VSn4S10 (P-3m1)

The starting structure is that of SnS2 (P-3m1), with 1/5 of the Sn replaced by V in one ordered arrangement.

The geometry is from r2SCAN+D3(BJ) (VASP, 500 eV cutoff) under symmetry constraints. Values from rev-vdW-DF2 (VASP) follow a separate relaxation.

Computing times, on virtual CPUs of a shared Intel Xeon server
Method | k-points | One run
r2SCAN+D3(BJ) (VASP) | 10×10×1 | not given
r2SCAN+D3(BJ) (GPAW) | 10×10×1 | 23 min on 8 CPUs
rev-vdW-DF2 (VASP) | 10×10×1 | not given
TASK (VASP) | 10×10×1 | not given
HSE06+D3(BJ) (VASP) | 10×10×1 | not given
PBEsol+DMFT (w2dynamics) | 10×10×1 | not given
One run is the wall time to compute the 15-atom cell from scratch, at fixed geometry with those k-points, plus any analysis of its bands, orbitals and charges, which differs between methods. HSE06+D3(BJ) (VASP) takes its exact exchange from every second k-point along each axis. DMFT's k-points and times are for primitive cells, which can have fewer atoms, and one run covers its bands and all the iterations of its loop.

A machine-learned potential finds that this structure, once disturbed, distorts and gains at least 5 meV per atom. r2SCAN+D3(BJ) tends to overstate a metal's moments. The formation energy's elemental references include the S8 molecule. The density of states is a broadened average over interpolated bands, and can be 20% or more from the value at the Fermi level itself. The spins were started parallel, and another order may lie lower.

The crystal is trigonal (P-3m1). Its primitive cell in extended XYZ format, in Å:
15
Lattice="3.6051 0 0 -1.8026 3.1221 0 0 0 29.1539" pbc="T T T"
S 0 2.081 1.259
S 1.803 1.041 4.092
S 0 2.081 7.052
S 1.803 1.041 10.092
S 0 2.081 13.052
S 1.803 1.041 16.101
S 0 2.081 19.062
S 1.803 1.041 22.102
S 0 2.081 25.062
S 1.803 1.041 27.895
V 0 0 0
Sn 0 0 5.571
Sn 0 0 11.572
Sn 0 0 17.582
Sn 0 0 23.583

Property | Method and value
Formation energy (eV/atom) | r2SCAN+D3(BJ) gives −0.640, rev-vdW-DF2 gives −0.566
Spin moment per atom (μB) | r2SCAN+D3(BJ) gives 0.07, rev-vdW-DF2 gives 0.07
Volume per atom (Å³) | r2SCAN+D3(BJ) gives 21.88, rev-vdW-DF2 gives 21.88
Density of states within 0.4 eV of E_F (states/eV per atom) | r2SCAN+D3(BJ) gives 0.19, rev-vdW-DF2 gives 0.21

It has no band gap in r2SCAN+D3(BJ), and the states at the Fermi level are mainly V d. Dynamical mean-field theory (PBEsol+DMFT in w2dynamics; U = 4.9 eV and J = 0.64 eV on V d; a static U of 3 eV on S p) describes the paramagnet at 600 K. Such results depend on U and J, and some true Mott insulators stay metals. The paramagnet is a metal whose quasiparticles are damped, so its mass enhancement is rough. It has a mass enhancement of 2.0 and unscreened d moments of up to 1.0 μB.